Crystal record: SrFeF4 (Cmc21)

The starting structure is that of BaCuF4 (Cmc21), with Cu replaced by Fe, and Ba replaced by Sr.

VASP relaxed the atoms and the lattice in PBE+U, with PBE PAW potentials (F, Fe_pv, Sr_sv), a 520 eV cutoff, Gaussian smearing of 0.05 eV, U = 5.3 eV on Fe d and 4×3×3 k-points along the computed cell's own vectors. r2SCAN was run once at that geometry, with no U, from the same starting spins. The spins are collinear and spin–orbit coupling is left out, so no moment has an orbital part. An atom's moment is the part within a sphere round it, so the atoms' moments needn't add up to the cell's. In a test, such moments on V to Ni lay typically 0.2 to 0.4 μB from measured ordered moments. In a test, a search of spin orders like the one below ended with antiparallel spins for three in four known antiferromagnets, and with parallel ones for seven in eight ferromagnets.

Computing times, on virtual CPUs of a shared Intel Xeon server
Method | k-points | Work | Runs | Total CPU time
PBE+U (VASP) | 4×3×3 | 1 cell of 24 atoms, relaxed | 11 | 10 h
r2SCAN (VASP) | 4×3×3 | 1 cell of 24 atoms, fixed geometry | 1 | 81 min
A total includes any relaxation, mostly from another method's geometry, and further runs for band edges, spin states, other properties or references, whose cells and meshes can differ.

A machine-learned potential finds that the relaxed structure, once disturbed, distorts and gains about 15 meV per atom or more. The atoms moved far, or the cell changed much in shape, as it relaxed. So its bonds may not be those of the starting structure. The PBE+U formation energy is against the pure elements, each relaxed by the same method but with no U on Fe. It includes the fitted corrections of Wang et al. (2021) that the Materials Project uses: −0.462 eV for each F and −2.256 eV for each Fe. In a test on known compounds, such values lay typically 0.05 eV per atom from measured enthalpies, and over 0.18 in one case of ten. It doesn't show whether the crystal is stable against other compounds.

The crystal is orthorhombic (Cmc21). Its 24-atom cell in POSCAR format:
SrFeF4
1.0
0 0 5.8525
2.013 -7.6145 0
8.052 0 0
F Fe Sr
16 4 4
Direct
0.5587 0.8185 0.0454
0.0587 0.1815 0.4546
0.2334 0.6734 0.3316
0.7334 0.3266 0.1684
0.3767 0.0782 0.2305
0.8767 0.9218 0.2695
0.2252 0.4104 0.1474
0.7252 0.5896 0.3526
0.5587 0.8185 0.5454
0.0587 0.1815 0.9546
0.2334 0.6734 0.8316
0.7334 0.3266 0.6684
0.3767 0.0782 0.7305
0.8767 0.9218 0.7695
0.2252 0.4104 0.6474
0.7252 0.5896 0.8526
0.5284 0.8316 0.2921
0.0284 0.1684 0.2079
0.5284 0.8316 0.7921
0.0284 0.1684 0.7079
0.4707 0.3311 0.4172
0.9707 0.6689 0.0828
0.4707 0.3311 0.9172
0.9707 0.6689 0.5828

Spin moments in μB, in the same order of atoms:
PBE+U: 0.00 0.00 0.02 −0.02 0.00 0.00 −0.02 0.02 0.00 0.00 −0.02 0.02 0.00 0.00 0.02 −0.02 3.77 −3.77 −3.77 3.77 0.00 0.00 0.00 0.00
r2SCAN: 0.00 0.00 0.03 −0.03 0.00 0.00 −0.02 0.02 0.00 0.00 −0.03 0.03 0.00 0.00 0.02 −0.02 3.68 −3.68 −3.68 3.68 0.00 0.00 0.00 0.00

Net spin moment of the 24-atom cell: PBE+U gives 0.00 μB, r2SCAN gives 0.00 μB
Formation energy: PBE+U gives −3.382 eV/atom
Volume: PBE+U gives 14.95 Å³ per atom

In PBE+U the state given has antiparallel spins that cancel, and a gap at the computed k-points. Its spins started with sizes of 5 μB on Fe. The cell was doubled to hold this order. The crystal was first relaxed from a start with parallel spins, and two other patterns of signs were then tried at that geometry. The lower lay 12 meV per atom of Fe below the first state, so it was relaxed in its turn and is the one given. The first had parallel spins, with a net moment of 16.00 μB for this cell. An order that wasn't tried may lie lower. The relaxation kept the symmetry of the atoms and their starting spins. Any distortions of under 0.02 Å were then averaged out.